Relaxed structures: InGa3P4

In InGa3P4, one In atom in 4 was replaced by Mg, Zn or Cd. All runs used one cell of 32 atoms, in which the atoms and the lattice relaxed.

InGa3P4 (Amm2), relaxed in r2SCAN+rVV10:
{"group": "Amm2", "cell": {"a": 3.918, "b": 7.858, "c": 11.119}, "sites": [["Ga", "2a", 0, 0, 0.5003], ["Ga", "4e", 0.5, 0.25, 0.2499], ["In", "2a", 0, 0, 0.0007], ["P", "2b", 0.5, 0, 0.375], ["P", "2b", 0.5, 0, 0.8638], ["P", "4d", 0, 0.2398, 0.6301]]}

InGa3P4 (Amm2), relaxed in HSE06:
{"group": "Amm2", "cell": {"a": 3.938, "b": 7.888, "c": 11.173}, "sites": [["Ga", "2a", 0, 0, 0.5003], ["Ga", "4e", 0.5, 0.2498, 0.7499], ["In", "2a", 0, 0, 0.0006], ["P", "2b", 0.5, 0, 0.3749], ["P", "2b", 0.5, 0, 0.8645], ["P", "4d", 0, 0.2402, 0.6299]]}

Mg substituting for In in InGa3P4 (Amm2), 1 in 4, relaxed in r2SCAN:
{"group": "Imm2", "cell": {"a": 7.872, "b": 15.603, "c": 11.191}, "sites": [["Ga", "2a", 0, 0, 0.5002], ["Ga", "2b", 0, 0.5, 0.496], ["Ga", "4d", 0, 0.2504, 0.5], ["Ga", "8e", 0.2487, 0.1254, 0.2495], ["Ga", "8e", 0.2491, 0.3766, 0.2504], ["In", "2b", 0, 0.5, 0.999], ["In", "4d", 0, 0.2464, 0.9997], ["Mg", "2a", 0, 0, 0.9957], ["P", "4c", 0.2399, 0, 0.3705], ["P", "4c", 0.2425, 0.5, 0.371], ["P", "4d", 0, 0.121, 0.1369], ["P", "4d", 0, 0.1252, 0.6253], ["P", "4d", 0, 0.3736, 0.1352], ["P", "4d", 0, 0.3756, 0.6253], ["P", "8e", 0.24, 0.2507, 0.3704]]}

Mg substituting for In in InGa3P4 (Amm2), 1 in 4, relaxed in PBEsol:
{"group": "Imm2", "cell": {"a": 7.85, "b": 15.551, "c": 11.158}, "sites": [["Ga", "2a", 0, 0, 0.5003], ["Ga", "2b", 0, 0.5, 0.4962], ["Ga", "4d", 0, 0.2505, 0.5001], ["Ga", "8e", 0.2492, 0.3765, 0.2501], ["Ga", "8e", 0.2493, 0.1255, 0.2497], ["In", "2b", 0, 0.5, 0.9992], ["In", "4d", 0, 0.2459, 0.9998], ["Mg", "2a", 0, 0, 0.9952], ["P", "4c", 0.2401, 0, 0.3707], ["P", "4c", 0.2421, 0.5, 0.3708], ["P", "4d", 0, 0.1206, 0.1373], ["P", "4d", 0, 0.1252, 0.6253], ["P", "4d", 0, 0.3733, 0.1348], ["P", "4d", 0, 0.3756, 0.6253], ["P", "8e", 0.2401, 0.2508, 0.3705]]}

Mg substituting for In in InGa3P4 (Amm2), 1 in 4, relaxed in r2SCAN+rVV10:
{"group": "Imm2", "cell": {"a": 7.85, "b": 15.551, "c": 11.159}, "sites": [["Ga", "2a", 0, 0, 0.5002], ["Ga", "2b", 0, 0.5, 0.4961], ["Ga", "4d", 0, 0.2504, 0.5], ["Ga", "8e", 0.249, 0.1254, 0.2495], ["Ga", "8e", 0.2492, 0.3766, 0.2503], ["In", "2b", 0, 0.5, 0.9991], ["In", "4d", 0, 0.2463, 0.9996], ["Mg", "2a", 0, 0, 0.9954], ["P", "4c", 0.2399, 0, 0.3706], ["P", "4c", 0.2424, 0.5, 0.371], ["P", "4d", 0, 0.1208, 0.137], ["P", "4d", 0, 0.1252, 0.6253], ["P", "4d", 0, 0.3735, 0.1353], ["P", "4d", 0, 0.3756, 0.6253], ["P", "8e", 0.2399, 0.2507, 0.3703]]}

Zn substituting for In in InGa3P4 (Amm2), 1 in 4, relaxed in r2SCAN:
{"group": "Imm2", "cell": {"a": 7.833, "b": 15.567, "c": 11.12}, "sites": [["Ga", "2a", 0, 0, 0.5003], ["Ga", "2b", 0, 0.5, 0.4967], ["Ga", "4d", 0, 0.25, 0.4999], ["Ga", "8e", 0.2463, 0.1245, 0.2464], ["Ga", "8e", 0.2484, 0.1227, 0.7535], ["In", "2b", 0, 0.5, 0.9989], ["In", "4d", 0, 0.2484, 0.0001], ["P", "4c", 0.2393, 0, 0.3695], ["P", "4c", 0.2474, 0, 0.8783], ["P", "4d", 0, 0.117, 0.1281], ["P", "4d", 0, 0.1249, 0.626], ["P", "4d", 0, 0.3749, 0.139], ["P", "4d", 0, 0.3754, 0.6245], ["P", "8e", 0.2394, 0.2492, 0.3693], ["Zn", "2a", 0, 0, 0.9967]]}

Zn substituting for In in InGa3P4 (Amm2), 1 in 4, relaxed in PBEsol:
{"group": "Imm2", "cell": {"a": 7.809, "b": 15.516, "c": 11.083}, "sites": [["Ga", "2a", 0, 0, 0.5004], ["Ga", "2b", 0, 0.5, 0.4966], ["Ga", "4d", 0, 0.25, 0.5001], ["Ga", "8e", 0.2464, 0.1246, 0.2462], ["Ga", "8e", 0.248, 0.1225, 0.7535], ["In", "2b", 0, 0.5, 0.9988], ["In", "4d", 0, 0.2484, 0.0003], ["P", "4c", 0.2393, 0, 0.3694], ["P", "4c", 0.2467, 0, 0.8788], ["P", "4d", 0, 0.1166, 0.1276], ["P", "4d", 0, 0.1249, 0.626], ["P", "4d", 0, 0.375, 0.1391], ["P", "4d", 0, 0.3755, 0.6245], ["P", "8e", 0.2395, 0.2493, 0.3693], ["Zn", "2a", 0, 0, 0.9965]]}

Zn substituting for In in InGa3P4 (Amm2), 1 in 4, relaxed in r2SCAN+rVV10:
{"group": "Imm2", "cell": {"a": 7.809, "b": 15.518, "c": 11.087}, "sites": [["Ga", "2a", 0, 0, 0.5004], ["Ga", "2b", 0, 0.5, 0.4967], ["Ga", "4d", 0, 0.25, 0.5], ["Ga", "8e", 0.2464, 0.1245, 0.2463], ["Ga", "8e", 0.2482, 0.1226, 0.7535], ["In", "2b", 0, 0.5, 0.9989], ["In", "4d", 0, 0.2485, 0.0002], ["P", "4c", 0.2392, 0, 0.3694], ["P", "4c", 0.2473, 0, 0.8784], ["P", "4d", 0, 0.1169, 0.128], ["P", "4d", 0, 0.1249, 0.626], ["P", "4d", 0, 0.3749, 0.1392], ["P", "4d", 0, 0.3754, 0.6245], ["P", "8e", 0.2393, 0.2492, 0.3692], ["Zn", "2a", 0, 0, 0.9966]]}

Zn substituting for In in InGa3P4 (Amm2), 1 in 4, relaxed in HSE06:
{"group": "Imm2", "cell": {"a": 7.841, "b": 15.625, "c": 11.143}, "sites": [["Ga", "2a", 0, 0, 0.5006], ["Ga", "2b", 0, 0.5, 0.4971], ["Ga", "4d", 0, 0.25, 0.5], ["Ga", "8e", 0.2464, 0.1247, 0.2468], ["Ga", "8e", 0.2487, 0.1228, 0.7533], ["In", "2b", 0, 0.5, 0.9992], ["In", "4d", 0, 0.2483, 0.0005], ["P", "4c", 0.2396, 0, 0.3694], ["P", "4c", 0.2485, 0, 0.8772], ["P", "4d", 0, 0.1178, 0.1283], ["P", "4d", 0, 0.125, 0.6259], ["P", "4d", 0, 0.3749, 0.1377], ["P", "4d", 0, 0.3754, 0.6246], ["P", "8e", 0.2398, 0.2494, 0.3695], ["Zn", "2a", 0, 0, 0.9974]]}

Cd substituting for In in InGa3P4 (Amm2), 1 in 4, relaxed in r2SCAN:
{"group": "Imm2", "cell": {"a": 7.876, "b": 15.629, "c": 11.196}, "sites": [["Cd", "2a", 0, 0, 0.996], ["Ga", "2a", 0, 0, 0.5001], ["Ga", "2b", 0, 0.5, 0.4973], ["Ga", "4d", 0, 0.2504, 0.5], ["Ga", "8e", 0.249, 0.3761, 0.2499], ["Ga", "8e", 0.2493, 0.1255, 0.2501], ["In", "2b", 0, 0.5, 0.999], ["In", "4d", 0, 0.2468, 0.9992], ["P", "4c", 0.2399, 0, 0.3705], ["P", "4c", 0.2399, 0.5, 0.3695], ["P", "4d", 0, 0.1229, 0.1382], ["P", "4d", 0, 0.1251, 0.6252], ["P", "4d", 0, 0.3737, 0.1348], ["P", "4d", 0, 0.3754, 0.6254], ["P", "8e", 0.2399, 0.2509, 0.3705]]}

Cd substituting for In in InGa3P4 (Amm2), 1 in 4, relaxed in PBEsol:
{"group": "Imm2", "cell": {"a": 7.851, "b": 15.576, "c": 11.155}, "sites": [["Cd", "2a", 0, 0, 0.9959], ["Ga", "2a", 0, 0, 0.5002], ["Ga", "2b", 0, 0.5, 0.4973], ["Ga", "4d", 0, 0.2504, 0.5001], ["Ga", "8e", 0.2494, 0.3762, 0.2499], ["Ga", "8e", 0.2496, 0.1255, 0.25], ["In", "2b", 0, 0.5, 0.9989], ["In", "4d", 0, 0.2467, 0.9993], ["P", "4c", 0.2399, 0, 0.3704], ["P", "4c", 0.2409, 0.5, 0.3702], ["P", "4d", 0, 0.1223, 0.1377], ["P", "4d", 0, 0.1251, 0.6253], ["P", "4d", 0, 0.3737, 0.1349], ["P", "4d", 0, 0.3755, 0.6253], ["P", "8e", 0.2399, 0.2509, 0.3705]]}

Cd substituting for In in InGa3P4 (Amm2), 1 in 4, relaxed in r2SCAN+rVV10:
{"group": "Imm2", "cell": {"a": 7.852, "b": 15.577, "c": 11.162}, "sites": [["Cd", "2a", 0, 0, 0.9957], ["Ga", "2a", 0, 0, 0.5002], ["Ga", "2b", 0, 0.5, 0.4974], ["Ga", "4d", 0, 0.2504, 0.5001], ["Ga", "8e", 0.2492, 0.3761, 0.2498], ["Ga", "8e", 0.2496, 0.1254, 0.2501], ["In", "2b", 0, 0.5, 0.999], ["In", "4d", 0, 0.2467, 0.9991], ["P", "4c", 0.2398, 0, 0.3705], ["P", "4c", 0.2399, 0.5, 0.3696], ["P", "4d", 0, 0.1227, 0.1383], ["P", "4d", 0, 0.1251, 0.6252], ["P", "4d", 0, 0.3736, 0.1349], ["P", "4d", 0, 0.3754, 0.6254], ["P", "8e", 0.2398, 0.2509, 0.3704]]}

Cd substituting for In in InGa3P4 (Amm2), 1 in 4, relaxed in HSE06:
{"group": "Imm2", "cell": {"a": 7.868, "b": 15.676, "c": 11.234}, "sites": [["Cd", "2a", 0, 0, 0.9969], ["Ga", "2a", 0, 0, 0.5003], ["Ga", "2b", 0, 0.5, 0.4987], ["Ga", "4d", 0, 0.2505, 0.5], ["Ga", "8e", 0.249, 0.3759, 0.2499], ["Ga", "8e", 0.2491, 0.1255, 0.2504], ["In", "2b", 0, 0.5, 0.9992], ["In", "4d", 0, 0.247, 0.9996], ["P", "4c", 0.2396, 0.5, 0.3688], ["P", "4c", 0.2402, 0, 0.3704], ["P", "4d", 0, 0.1233, 0.1375], ["P", "4d", 0, 0.1252, 0.625], ["P", "4d", 0, 0.3738, 0.1339], ["P", "4d", 0, 0.3753, 0.6256], ["P", "8e", 0.2404, 0.2509, 0.3706]]}
